Relaxed structures: Cd2SnO4

The amount of Br in Cd2SnO4 was varied, by putting it in place of one O atom (5-fold site) in cells of 28 and 14 atoms. In each cell the atoms and the lattice relaxed.

Cd2SnO4 (Pbam), relaxed in BEEF-vdW (VASP):
{"group": "Pbam", "cell": {"a": 5.694, "b": 10.168, "c": 3.262}, "sites": [["Cd", "4g", 0.0588, 0.3237, 0], ["O", "4g", 0.2342, 0.0397, 0], ["O", "4h", 0.1352, 0.8091, 0.5], ["Sn", "2b", 0, 0, 0.5]]}

Br substituting for O (5-fold site) in Cd2SnO4 (Pbam), 6.25% Br, relaxed in r2SCAN (our DFT code):
28
Lattice="0 0 6.4706 5.627 -0.0445 3.2353 -0.081 10.5658 0" pbc="T T T"
O 1.907 3.291 1.618
Sn 2.711 5.177 1.618
Br 0.788 8.478 1.618
Cd 5.243 6.74 3.082
O 1.183 0.697 3.195
Cd 3.048 1.922 3.188
O 4.047 4.721 3.198
Cd 0.255 3.377 3.282
O 1.469 5.62 3.264
O 4.232 10.233 3.266
Cd 2.759 8.619 3.418
Sn 0.034 0.076 4.853
Sn 5.51 0.375 4.853
O 4.662 2.182 4.853
O 1.957 3.267 4.853
Sn 2.783 5.141 4.853
O 3.663 7.035 4.853
O 0.914 8.776 4.853
Cd 2.759 8.619 6.288
Cd 0.255 3.377 6.424
O 1.469 5.62 6.442
O 4.232 10.233 6.44
O 1.183 0.697 6.511
Cd 3.048 1.922 6.518
O 4.047 4.721 6.508
Cd 5.243 6.74 6.624
O 4.759 1.949 8.088
O 3.567 7.129 8.088

Br substituting for O (5-fold site) in Cd2SnO4 (Pbam), 6.25% Br, relaxed in PBEsol (our DFT code):
28
Lattice="0 0 6.4697 5.6017 -0.0399 3.2348 -0.0723 10.525 0" pbc="T T T"
O 1.909 3.26 1.617
Sn 2.696 5.162 1.617
Br 0.783 8.423 1.617
Cd 5.217 6.745 3.071
O 1.217 0.64 3.198
Cd 3.045 1.909 3.188
O 4.045 4.727 3.195
Cd 0.263 3.379 3.286
O 1.439 5.579 3.266
O 4.207 10.212 3.267
Cd 2.735 8.611 3.419
Sn 0.035 0.063 4.852
Sn 5.501 0.379 4.852
O 4.664 2.198 4.852
O 1.966 3.237 4.852
Sn 2.774 5.129 4.852
O 3.641 7.035 4.852
O 0.887 8.688 4.852
Cd 2.735 8.611 6.285
Cd 0.263 3.379 6.419
O 1.439 5.579 6.438
O 4.207 10.212 6.437
O 1.217 0.64 6.507
Cd 3.045 1.909 6.516
O 4.045 4.727 6.51
Cd 5.217 6.745 6.634
O 4.758 1.957 8.087
O 3.535 7.131 8.087

Br substituting for O (5-fold site) in Cd2SnO4 (Pbam), 6.25% Br, relaxed in BEEF-vdW (VASP):
28
Lattice="0 0 6.5997 5.7312 -0.0462 3.2998 -0.0835 10.8424 0" pbc="T T T"
O 1.931 3.399 1.65
Sn 2.763 5.311 1.65
Br 0.807 8.711 1.65
Cd 3.091 1.974 3.249
Cd 5.345 6.894 3.158
O 1.192 0.733 3.252
Cd 0.247 3.459 3.345
O 4.119 4.844 3.265
O 1.506 5.773 3.326
O 4.318 10.492 3.328
Cd 2.824 8.839 3.48
Sn 0.042 0.083 4.95
Sn 5.603 0.383 4.95
O 4.727 2.213 4.95
O 1.979 3.375 4.95
Sn 2.827 5.278 4.95
O 3.735 7.206 4.95
O 0.97 9.044 4.95
Cd 2.824 8.839 6.419
O 1.192 0.733 6.647
Cd 0.247 3.459 6.555
O 4.119 4.844 6.634
O 1.506 5.773 6.573
O 4.318 10.492 6.571
Cd 3.091 1.974 6.651
Cd 5.345 6.894 6.741
O 4.833 1.986 8.25
O 3.653 7.3 8.25

Br substituting for O (5-fold site) in Cd2SnO4 (Pbam), 6.25% Br, relaxed in r2SCAN+D3(BJ)-ATM (our DFT code):
28
Lattice="0 0 6.4577 5.6184 -0.0409 3.2288 -0.0746 10.4942 0" pbc="T T T"
O 1.916 3.258 1.614
Sn 2.706 5.146 1.614
Br 0.783 8.408 1.614
Cd 5.233 6.716 3.064
O 1.202 0.657 3.192
Cd 3.055 1.905 3.184
O 4.044 4.699 3.189
Cd 0.265 3.366 3.278
O 1.461 5.576 3.26
O 4.228 10.176 3.263
Cd 2.742 8.579 3.412
Sn 0.031 0.066 4.843
Sn 5.515 0.375 4.843
O 4.678 2.183 4.843
O 1.97 3.235 4.843
Sn 2.784 5.111 4.843
O 3.652 7.003 4.843
O 0.876 8.674 4.843
Cd 2.742 8.579 6.274
Cd 0.265 3.366 6.409
O 1.461 5.576 6.427
O 4.228 10.176 6.424
O 1.202 0.657 6.494
Cd 3.055 1.905 6.502
O 4.044 4.699 6.498
Cd 5.233 6.716 6.622
O 4.77 1.946 8.072
O 3.545 7.099 8.072

Br substituting for O (5-fold site) in Cd2SnO4 (Pbam), 6.25% Br, relaxed in HSE06 (our DFT code):
28
Lattice="0 0 6.4652 5.6185 -0.0331 3.2326 -0.0583 10.7226 0" pbc="T T T"
O 1.862 3.405 1.616
Sn 2.723 5.26 1.616
Br 0.838 8.621 1.616
Cd 5.242 6.763 3.142
O 1.134 0.815 3.176
Cd 3.006 1.986 3.178
O 4.033 4.762 3.21
O 4.304 10.332 3.249
Cd 0.219 3.37 3.27
O 1.519 5.77 3.251
Cd 2.822 8.739 3.399
Sn 0.061 0.1 4.849
Sn 5.473 0.379 4.849
O 4.571 2.158 4.849
O 1.887 3.384 4.849
Sn 2.761 5.226 4.849
O 3.686 7.112 4.849
O 1.112 9.08 4.849
Cd 2.822 8.739 6.299
Cd 0.219 3.37 6.428
O 1.519 5.77 6.447
O 4.304 10.332 6.449
O 1.134 0.815 6.522
Cd 3.006 1.986 6.52
O 4.033 4.762 6.488
Cd 5.242 6.763 6.556
O 4.695 1.95 8.081
O 3.669 7.179 8.081

Br substituting for O (5-fold site) in Cd2SnO4 (Pbam), 12.5% Br, relaxed in r2SCAN (our DFT code):
14
Lattice="0 0 3.2783 5.7904 -0.3244 0 -0.5848 11.1275 0" pbc="T T T"
O 0.697 1.17 0
Cd 2.694 2.132 0
Cd -0.119 3.449 0
O 3.916 4.594 0
O 1.706 6.195 0
Cd -0.359 6.846 0
Cd 2.918 8.361 0
O 3.831 10.339 0
Sn 5.339 0.131 1.639
O 4.267 1.875 1.639
O 1.542 3.62 1.639
Sn 2.718 5.278 1.639
O 3.914 7.007 1.639
Br 0.773 9.221 1.639

Br substituting for O (5-fold site) in Cd2SnO4 (Pbam), 12.5% Br, relaxed in PBEsol (our DFT code):
14
Lattice="0 0 3.2817 5.7544 -0.3137 0 -0.5614 11.1103 0" pbc="T T T"
O 0.703 1.164 0
Cd 2.683 2.129 0
Cd -0.11 3.431 0
O 3.935 4.611 0
O 1.708 6.206 0
Cd -0.343 6.857 0
Cd 2.899 8.356 0
O 3.805 10.323 0
Sn 5.303 0.128 1.641
O 4.235 1.887 1.641
O 1.537 3.612 1.641
Sn 2.718 5.277 1.641
O 3.909 7.018 1.641
Br 0.772 9.178 1.641

Br substituting for O (5-fold site) in Cd2SnO4 (Pbam), 12.5% Br, relaxed in BEEF-vdW (VASP):
14
Lattice="0 0 3.3514 5.8903 -0.3364 0 -0.6021 11.4092 0" pbc="T T T"
O 0.689 1.213 0
Cd 2.727 2.174 0
Cd -0.128 3.533 0
O 4.005 4.732 0
O 1.739 6.345 0
Cd -0.357 7.031 0
Cd 2.966 8.571 0
O 3.893 10.591 0
Sn 5.411 0.135 1.676
O 4.314 1.909 1.676
O 1.564 3.733 1.676
Sn 2.769 5.414 1.676
O 3.982 7.176 1.676
Br 0.799 9.416 1.676

Br substituting for O (5-fold site) in Cd2SnO4 (Pbam), 12.5% Br, relaxed in r2SCAN+D3(BJ)-ATM (our DFT code):
14
Lattice="0 0 3.2707 5.7783 -0.3196 0 -0.5774 11.0722 0" pbc="T T T"
O 0.705 1.153 0
Cd 2.697 2.11 0
Cd -0.11 3.436 0
O 3.914 4.573 0
O 1.704 6.166 0
Cd 5.421 6.493 0
Cd 2.908 8.325 0
O 3.81 10.302 0
Sn 5.331 0.13 1.635
O 4.27 1.877 1.635
O 1.546 3.593 1.635
Sn 2.716 5.252 1.635
O 3.907 6.982 1.635
Br 0.764 9.181 1.635

Br substituting for O (5-fold site) in Cd2SnO4 (Pbam), 12.5% Br, relaxed in HSE06 (our DFT code):
14
Lattice="0 0 3.2743 5.7772 -0.3336 0 -0.5968 11.2029 0" pbc="T T T"
O 0.678 1.194 0
Cd 2.669 2.154 0
Cd -0.128 3.477 0
O 3.909 4.636 0
O 1.69 6.208 0
Cd -0.359 6.902 0
Cd 2.915 8.418 0
O 3.845 10.387 0
Sn 5.313 0.141 1.637
O 4.226 1.867 1.637
O 1.531 3.662 1.637
Sn 2.707 5.315 1.637
O 3.896 7.042 1.637
Br 0.78 9.248 1.637
